Crystal record: Fe2In2S5 (P-3m1)

Fe2In2S5 was derived from Fe2Ga2S5 (P-3m1) by replacing Ga by In.

Method
We optimised the atoms and lattice with plane-wave r2SCAN+rVV10 in our DFT code, keeping the symmetry. We then ran optB86b-vdW+SOC (VASP) and MVS (VASP) on the result. For comparison we relaxed it with rVV10 (our DFT code).

Computing times, on virtual CPUs of a shared AMD EPYC server
Method | k-points | One run
r2SCAN+rVV10 (our DFT code) | 9×9×2 | 80 s on 1 CPU
r2SCAN+rVV10 (VASP) | 9×9×2 | not given
rVV10 (our DFT code) | 9×9×2 | 47 s on 1 CPU
optB86b-vdW+SOC (VASP) | 9×9×2 | not given
MVS (VASP) | 9×9×2 | not given
r2SCAN (our DFT code) | 9×9×2 | 48 s on 1 CPU
HSE06 (our DFT code) | 9×9×2 | 48 s on 8 CPUs
HSE06 (VASP) | 8×8×2 | not given
PBEsol+DMFT (w2dynamics) | 10×10×2 | not given
One run is the wall time to compute the 9-atom cell from scratch, at fixed geometry with those k-points, plus any analysis of its bands, orbitals and charges, which differs between methods. HSE06 (VASP) takes its exact exchange from every second k-point along each axis. DMFT's k-points and times are for primitive cells, which can have fewer atoms, and one run covers its bands and all the iterations of its loop.

The formation energy's elemental references include the S8 molecule. MVS is the meta-GGA “made very simple”, a forerunner of SCAN. The density of states is a broadened average over interpolated bands, and can be 20% or more from the value at the Fermi level itself. Bulk Fe2In2S5 was computed with parallel spins. At its relaxed geometry under rVV10, the lower of two antiparallel starts ends about 110 meV per magnetic atom lower, so the moment, gap and stability given are not the ground state's. A review of the runs doubts the band gap, density of states and formation energy from r2SCAN+rVV10 (our DFT code) and r2SCAN (our DFT code), as the run may have ended in a false, metastable or unconverged electronic or spin state.

Structure
The crystal is trigonal (P-3m1). Its primitive cell in POSCAR format:
Fe2In2S5
1.0
3.767 0 0
-1.8835 3.2623 0
0 0 15.4021
S Fe In
5 2 2
Direct
0 0 0
0.3333 0.6667 0.4006
0.6667 0.3333 0.5994
0.3333 0.6667 0.8329
0.6667 0.3333 0.1671
0.3333 0.6667 0.0852
0.6667 0.3333 0.9148
0.3333 0.6667 0.6777
0.6667 0.3333 0.3223

Properties
Property | r2SCAN+rVV10 | rVV10 | optB86b-vdW+SOC | MVS
Formation energy (eV/atom) | −0.593 | −0.405 | n/a | n/a
Spin moment per atom (μB) | 0.89 | 0.82 | 0.83 | 0.89
Volume per atom (Å³) | 21.03 | 21.49 | n/a | n/a
Density of states at E_F (states/eV per atom) | 0.54 | 0.83 | 0.82 | 0.48

It has no band gap in r2SCAN+rVV10, and the states at the Fermi level are mainly Fe d. In VASP, r2SCAN+rVV10 gives a density of states at E_F of 0.63 states/eV per atom. Dynamical mean-field theory (PBEsol+DMFT in w2dynamics; U = 6.6 eV and J = 0.82 eV on Fe d; a static U of 3 eV on S p) describes the paramagnet at 600 K. Such results depend on U and J, and some true Mott insulators stay metals. The paramagnet is a bad metal, in which d electrons of Fe scatter too strongly to form quasiparticles, so it has no mass enhancement. It has unscreened d moments of up to 3.8 μB.

Stability
At 0 K, rVV10 finds it unstable in this magnetic order.